Computed properties of Al8As7Sb (R3)

This crystal was derived from In8As7Sb (R3; itself made from InAs by substitution) by replacing In by Al.

Structure relaxed by PBEsol in the program GPAW. Also run on that structure: the hybrid HSE06 (VASP). Relaxed separately: the machine-learned potential MACE-MPA-0+D3(BJ).

Computing times, on virtual CPUs of a shared AMD EPYC server
Method | k-points | One run
PBEsol (GPAW) | 3×3×3 | 2.3 min on 2 CPUs
r2SCAN (VASP) | 3×3×3 | not given
TASK (VASP) | 3×3×3 | not given
r2SCANh (VASP) | 2×2×2 | not given
HSE06 (VASP) | 2×2×2 | not given
MACE-MPA-0+D3(BJ) | n/a | under 1 s on 1 CPU
One run is the wall time to compute the 16-atom cell from scratch, at fixed geometry with those k-points, plus any analysis of its bands, orbitals and charges, which differs between methods.

Spin-orbit coupling is left out of the properties listed below, though the crystal holds Sb. Optical values are for the mean permittivity over polarisations, from direct transitions, broadened by 0.1 eV or more, and lack excitons, local fields and phonons. They have a k-mesh of their own (4×4×4), which can leave them a few per cent off. For HSE06 they come from the transitions of PBEsol, all moved by the difference between the direct gaps, which can jump by a few tenths of an eV where that gap changes its k-point or its bands. The onset of absorption is not the band gap. In tests on known crystals, it was typically 23% too low in PBEsol and 8% too low in r2SCAN, but 9% too high with the hybrid HSE06.

data_Al8As7Sb
_symmetry_space_group_name_H-M 'R3'
_symmetry_Int_Tables_number 146
_cell_length_a 9.915
_cell_length_b 9.915
_cell_length_c 12.174
_cell_angle_alpha 90
_cell_angle_beta 90
_cell_angle_gamma 120
loop_
_atom_site_label
_atom_site_fract_x
_atom_site_fract_y
_atom_site_fract_z
As1 0.0993 0.4078 0.049
As2 0.0759 0.6505 0.2845
As3 0 0 0.1424
Al1 0.2314 0.2704 0.1117
Al2 0 0 0.649
Al3 0.4261 0.0451 0.2226
Al4 0 0 0.3426
Sb1 0 0 0.8628

Method | Band gap (eV) | Formation energy (eV/atom) | Volume per atom (Å³) | Onset of strong absorption (10 per μm), in eV
PBEsol | 0.15 | −0.264 | 21.59 | 1.67
HSE06 | 0.72 | n/a | n/a | 2.17
MACE-MPA-0+D3(BJ) | n/a | −0.265 | 21.59 | n/a

The PBEsol gap is so narrow that the bands may be crossed or inverted. TASK in the program VASP disagrees on the band gap, giving 1.12 eV. r2SCAN in the program VASP disagrees on the formation energy, giving −0.398 eV/atom. The tight-binding model GFN1-xTB has no result, as it failed a test of convergence.

At 0 K, PBEsol finds no imaginary vibration at the zone centre.